Crystal record: Zr4CSb2P (P-3m1)

The starting structure is a calculated one from the Open Quantum Materials Database.

We optimised the atoms and lattice with plane-wave r2SCAN in our DFT code, keeping the symmetry. For comparison we relaxed it with the hybrid HSE06 (our DFT code) and PBEsol (our DFT code).

Computing times, on virtual CPUs of a shared Intel Xeon server
Method | k-points | One run
r2SCAN (our DFT code) | 12×12×3 | 96 s on 1 CPU
PBEsol (our DFT code) | 12×12×3 | 64 s on 1 CPU
OFR2 (VASP) | 12×12×3 | not given
LAK (VASP) | 12×12×3 | not given
HSE06 (our DFT code) | 10×10×3 | 54 s on 6 CPUs
One run is the wall time to compute the 8-atom cell from scratch, at fixed geometry with those k-points, plus any analysis of its bands, orbitals and charges, which differs between methods.

The formation energy's elemental references include diamond-cubic C and orthorhombic P. The resistivity is only the part that phonons cause in a perfect, ordered crystal, by the Boltzmann equation with harmonic phonons and no thermal expansion. In tests, half of 74 compounds measured 1.1 to 2 times r2SCAN's value, or 1.2 to 2.1 times PBEsol's, in part from their defects. A quarter measured more, carbides often several times as much, and a few about a third less than was computed. The mean over directions is the inverse of the mean conductivity, and is near a polycrystal's value. HSE06 tends to make a metal's bands too wide and its moments too large, so a GGA is often nearer to measurement.

Method | Formation energy (eV/atom) | Volume per atom (Å³) | Resistivity from phonons at 300 K (mean over directions), in μΩ cm | Bulk modulus (GPa)
r2SCAN | −1.050 | 19.65 | 61.3 | n/a
HSE06 | −1.060 | 19.30 | n/a | n/a
PBEsol | −0.996 | 19.00 | 49.1 | 136

It has no band gap in r2SCAN, and the states at the Fermi level are mainly Zr d and Sb p. It has none in HSE06 either.

At 0 K, r2SCAN finds no imaginary vibration in a supercell of 256 atoms.

data_Zr4CSb2P
_symmetry_space_group_name_H-M 'P-3m1'
_symmetry_Int_Tables_number 164
_cell_length_a 3.65
_cell_length_b 3.65
_cell_length_c 13.624
_cell_angle_alpha 90
_cell_angle_beta 90
_cell_angle_gamma 120
loop_
_atom_site_label
_atom_site_fract_x
_atom_site_fract_y
_atom_site_fract_z
C1 0 0 0
P1 0 0 0.5
Zr1 0.3333 0.6667 0.0873
Zr2 0.3333 0.6667 0.393
Sb1 0.6667 0.3333 0.2424